Relaxed structures: AgCu2TiS4

In AgCu2TiS4, one S atom in 16 was replaced by Cl, Se or Sb. All runs used one cell of 32 atoms, in which the atoms and the lattice relaxed.

AgCu2TiS4 (I-42m), relaxed in HSE12s:
{"group": "I-42m", "cell": {"a": 5.537, "c": 10.532}, "sites": [["Ag", "2a", 0, 0, 0], ["Cu", "4d", 0, 0.5, 0.25], ["S", "8i", 0.2286, 0.2286, 0.631], ["Ti", "2b", 0, 0, 0.5]]}

Cl substituting for S in AgCu2TiS4 (I-42m), 1 in 16, relaxed in r2SCAN:
32
Lattice="5.4479 -5.4479 -0.0209 -5.4804 -5.4804 0 0.0378 5.4426 -10.6861" pbc="T T T"
Ti -2.736 -2.745 -10.693
Ag -0.145 0.145 -10.64
S 1.442 -3.997 -9.321
S -1.398 -1.566 -9.257
S 3.997 -1.442 -9.321
S 1.566 1.398 -9.257
Cu -2.354 0.263 -8.436
Cu -0.263 2.354 -8.436
Cu 0.064 -2.751 -7.969
Cu 2.751 -0.064 -7.969
S -1.184 -4.297 -6.817
S 1.291 -1.291 -6.731
S -1.23 1.23 -6.75
Cl -4.123 -1.358 -6.6
Ti 0.018 -5.498 -5.307
Ag 2.773 -2.773 -5.329
Ti 0.023 -0.023 -5.305
Ag -2.379 -3.101 -5.058
S -1.304 -6.7 -3.915
S -4.295 -4.151 -3.881
S 1.219 -4.176 -3.915
S -1.33 -1.186 -3.881
Cu -2.799 -5.446 -2.711
Cu -0.035 -2.682 -2.711
Cu -0.054 -8.134 -2.616
Cu 2.654 -5.426 -2.616
S -1.551 -3.93 -1.513
S 1.464 -1.464 -1.458
S 1.356 -6.837 -1.373
S 3.964 -3.964 -1.436
Ti 2.672 -8.153 -0.047
Ag 0.007 -0.007 -0.046

Cl substituting for S in AgCu2TiS4 (I-42m), 1 in 16, relaxed in PBEsol:
32
Lattice="5.3508 -5.3508 -0.028 -5.3784 -5.3784 0 0.0418 5.3366 -10.7003" pbc="T T T"
Ag -0.197 0.197 -10.628
S 1.387 -3.934 -9.345
S -1.347 -1.553 -9.271
S 3.934 -1.387 -9.345
S 1.553 1.347 -9.271
Cu -2.259 0.302 -8.515
Cu -0.302 2.259 -8.515
Cu 0.072 -2.709 -7.965
Cu 2.709 -0.072 -7.965
S -1.171 -4.208 -6.821
S -1.192 1.192 -6.767
S 1.301 -1.301 -6.733
Cl -4.031 -1.347 -6.598
Ag 2.756 -2.756 -5.35
Ti 0.03 -5.408 -5.317
Ti 0.04 -0.04 -5.303
Ag -2.294 -3.084 -5.02
S -1.276 -6.613 -3.917
S 1.234 -4.102 -3.917
S -4.239 -4.028 -3.877
S -1.351 -1.139 -3.877
Cu -2.748 -5.332 -2.783
Cu -0.046 -2.63 -2.783
Cu -0.051 -7.97 -2.57
Cu 2.592 -5.327 -2.57
S -1.522 -3.857 -1.56
S 1.436 -1.436 -1.531
S 3.915 -3.915 -1.404
S 1.294 -6.673 -1.312
Ag 0.058 -0.058 -0.057
Ti 2.643 -8.021 -0.046
Ti 2.639 -2.639 -0.017

Cl substituting for S in AgCu2TiS4 (I-42m), 1 in 16, relaxed in HSE06:
32
Lattice="5.5669 -5.5669 -0.0522 -5.5704 -5.5704 0 0.0548 5.5155 -10.472" pbc="T T T"
S 1.513 -4.068 -9.167
S 4.068 -1.513 -9.167
S -1.404 -1.598 -9.125
S 1.598 1.404 -9.125
Cu -2.435 0.21 -8.284
Cu -0.21 2.435 -8.284
Cu 0.079 -2.799 -7.825
Cu 2.799 -0.079 -7.825
S -1.184 -4.387 -6.677
S 1.314 -1.314 -6.57
S -1.238 1.238 -6.631
Cl -4.223 -1.348 -6.446
Ag 2.858 -2.858 -5.264
Ti 0.035 -5.605 -5.221
Ti 0.025 -0.025 -5.216
Ag -2.35 -3.221 -4.863
S -1.302 -6.817 -3.878
S 1.247 -4.268 -3.878
S -4.362 -4.251 -3.824
S -1.32 -1.209 -3.824
Cu -0.032 -8.319 -2.605
Cu -2.822 -5.55 -2.643
Cu 2.748 -5.539 -2.605
Cu -0.02 -2.749 -2.643
S 1.469 -7.039 -1.427
S -1.564 -4.007 -1.445
S 4.044 -4.044 -1.409
S 1.498 -1.498 -1.395
Ti 2.755 -8.325 -0.075
Ag -0.07 -5.5 -0.06
Ti 2.769 -2.769 -0.027
Ag -0.003 0.003 -0.015

Se substituting for S in AgCu2TiS4 (I-42m), 1 in 16, relaxed in r2SCAN:
32
Lattice="5.4251 -5.4251 -0.0226 -5.4292 -5.4292 0 0.0249 5.4044 -10.7843" pbc="T T T"
S 1.471 -3.984 -9.372
S -1.428 -1.481 -9.375
S 3.984 -1.471 -9.372
S 1.481 1.428 -9.375
Cu -2.633 0.021 -8.152
Cu -0.021 2.633 -8.152
Cu 0.029 -2.717 -8.121
Cu 2.717 -0.029 -8.121
S -1.206 -4.224 -6.913
S 1.256 -1.256 -6.853
Se -4.095 -1.334 -6.781
S -1.259 1.259 -6.823
Ag 2.706 -2.706 -5.403
Ti 0.008 -0.008 -5.401
Ti -0.034 -5.395 -5.341
Ag -2.537 -2.892 -5.297
S -1.278 -6.685 -3.939
S -4.208 -4.166 -3.939
S 1.256 -4.151 -3.939
S -1.263 -1.222 -3.939
Cu -0.011 -8.13 -2.692
Cu -2.736 -5.415 -2.709
Cu 2.701 -5.418 -2.692
Cu -0.015 -2.693 -2.709
S 1.45 -6.88 -1.459
S -1.475 -3.954 -1.463
S 3.971 -3.971 -1.456
S 1.459 -1.459 -1.459
Ag -0.015 -5.414 -0.038
Ti -2.716 -2.713 -0.005
Ti 2.715 -2.715 -0.025
Ag 0.011 -0.011 -0.005

Se substituting for S in AgCu2TiS4 (I-42m), 1 in 16, relaxed in PBEsol:
32
Lattice="5.3193 -5.3193 -0.0209 -5.3171 -5.3171 0 0.0194 5.2977 -10.8394" pbc="T T T"
Ti -2.635 2.635 -10.837
S 1.438 -3.931 -9.412
S -1.405 -1.426 -9.419
S 3.931 -1.438 -9.412
S 1.426 1.405 -9.419
Cu 0.027 -2.658 -8.193
Cu -2.579 0.024 -8.16
Cu 2.658 -0.027 -8.193
Cu -0.024 2.579 -8.16
S -1.18 -4.137 -6.986
S 1.23 -1.23 -6.923
Se -3.995 -1.322 -6.777
S -1.263 1.263 -6.825
Ti -0.051 -5.266 -5.358
Ag 2.607 -2.607 -5.426
Ti 0.013 -0.013 -5.429
Ag -2.434 -2.884 -5.322
S -1.242 -6.585 -3.952
S 1.268 -4.075 -3.952
S -4.127 -4.048 -3.959
S -1.269 -1.19 -3.959
Cu -2.673 -5.297 -2.772
Cu -0.02 -2.644 -2.772
Cu -0.002 -7.968 -2.665
Cu 2.651 -5.315 -2.665
S -1.451 -3.866 -1.506
S 1.438 -1.438 -1.518
S 1.398 -6.715 -1.427
S 3.927 -3.927 -1.428
Ag -0.056 -5.261 -0.035
Ti 2.656 -2.656 -0.031
Ag 0.066 -0.066 -0.012

Se substituting for S in AgCu2TiS4 (I-42m), 1 in 16, relaxed in HSE06:
32
Lattice="5.5097 -5.5097 -0.0175 -5.4826 -5.4826 0 0.0047 5.4779 -10.6998" pbc="T T T"
Ti -2.732 2.732 -10.686
S 1.503 -4.038 -9.306
S -1.467 -1.516 -9.325
S 4.038 -1.503 -9.306
S 1.516 1.467 -9.325
Cu 0.021 -2.757 -8.06
Cu -2.656 0.028 -8.092
Cu 2.757 -0.021 -8.06
Cu -0.028 2.656 -8.092
S -1.184 -4.299 -6.816
S 1.245 -1.245 -6.791
Se -4.143 -1.339 -6.712
S -1.299 1.299 -6.725
Ag 2.701 -2.701 -5.354
Ti -0.003 0.003 -5.382
Ti -0.013 -5.47 -5.271
Ag -2.575 -2.908 -5.243
S -1.255 -6.764 -3.916
S -4.272 -4.213 -3.939
S 1.282 -4.227 -3.916
S -1.269 -1.211 -3.939
Cu 0.025 -8.231 -2.651
Cu -2.761 -5.461 -2.71
Cu 2.749 -5.507 -2.651
Cu -0.022 -2.722 -2.71
S 1.499 -1.499 -1.455
S 1.503 -6.986 -1.389
S -1.497 -3.985 -1.418
S 4.033 -4.033 -1.417
Ag -0.005 -5.478 -0.03
Ti 2.759 -2.759 -0.048
Ag 0.029 -0.029 -0.025

Sb substituting for S in AgCu2TiS4 (I-42m), 1 in 16, relaxed in r2SCAN:
32
Lattice="5.4808 -5.4808 0.0404 -5.438 -5.438 0 -0.0628 5.5009 -10.6946" pbc="T T T"
Ti -2.762 2.762 -10.688
Ag -0.154 0.154 -10.647
S -1.516 -1.455 -9.271
S 1.455 1.516 -9.271
S 1.439 -4.001 -9.227
S 4.001 -1.439 -9.227
Cu -0.032 -2.691 -8.072
Cu 2.691 0.032 -8.072
Cu -2.585 0.159 -8.133
Cu -0.159 2.585 -8.133
S -1.2 -4.238 -6.873
S 1.178 -1.178 -6.84
Sb -4.299 -1.139 -6.623
S -1.392 1.392 -6.643
Ti -0.04 0.04 -5.369
Ag -2.588 -2.85 -5.31
Ag 2.51 -2.51 -5.262
Ti -0.35 -5.088 -4.918
S -4.201 -4.136 -3.937
S -1.302 -1.237 -3.937
S -1.177 -6.863 -3.828
S 1.425 -4.262 -3.828
Cu -2.67 -5.456 -2.828
Cu 0.018 -2.768 -2.828
Cu 0.083 -8.234 -2.493
Cu 2.796 -5.521 -2.493
S 1.525 -1.525 -1.581
S -1.49 -3.948 -1.496
S 1.457 -6.895 -1.266
S 4.084 -4.084 -1.298
Ti 2.741 -2.741 -0.062
Ag 0.151 -0.151 -0.056

Sb substituting for S in AgCu2TiS4 (I-42m), 1 in 16, relaxed in PBEsol:
32
Lattice="5.3913 -5.3913 0.076 -5.3449 -5.3449 0 -0.099 5.4439 -10.6403" pbc="T T T"
Ag -0.258 0.258 -10.547
S 1.38 -3.93 -9.155
S -1.524 -1.391 -9.195
S 3.93 -1.38 -9.155
S 1.391 1.524 -9.195
Cu -2.545 0.227 -8.064
Cu -0.227 2.545 -8.064
Cu -0.061 -2.623 -8.029
Cu 2.623 0.061 -8.029
S -1.207 -4.138 -6.83
S 1.151 -1.151 -6.811
Sb -4.308 -1.037 -6.553
S -1.427 1.427 -6.539
Ag -2.59 -2.755 -5.329
Ti -0.05 0.05 -5.327
Ag 2.39 -2.39 -5.148
Ti -0.445 -4.9 -4.802
S -4.114 -4.039 -3.906
S -1.306 -1.23 -3.906
S -1.106 -6.787 -3.806
S 1.442 -4.239 -3.806
Cu -2.61 -5.385 -2.869
Cu 0.04 -2.735 -2.869
Cu 0.099 -8.098 -2.416
Cu 2.753 -5.444 -2.416
S 1.512 -1.512 -1.626
S -1.451 -3.894 -1.549
S 1.398 -6.743 -1.175
S 4.062 -4.062 -1.227
Ti 2.695 -2.695 -0.06
Ag 0.21 -0.21 -0.058
Ti -2.635 -2.71 -0.005
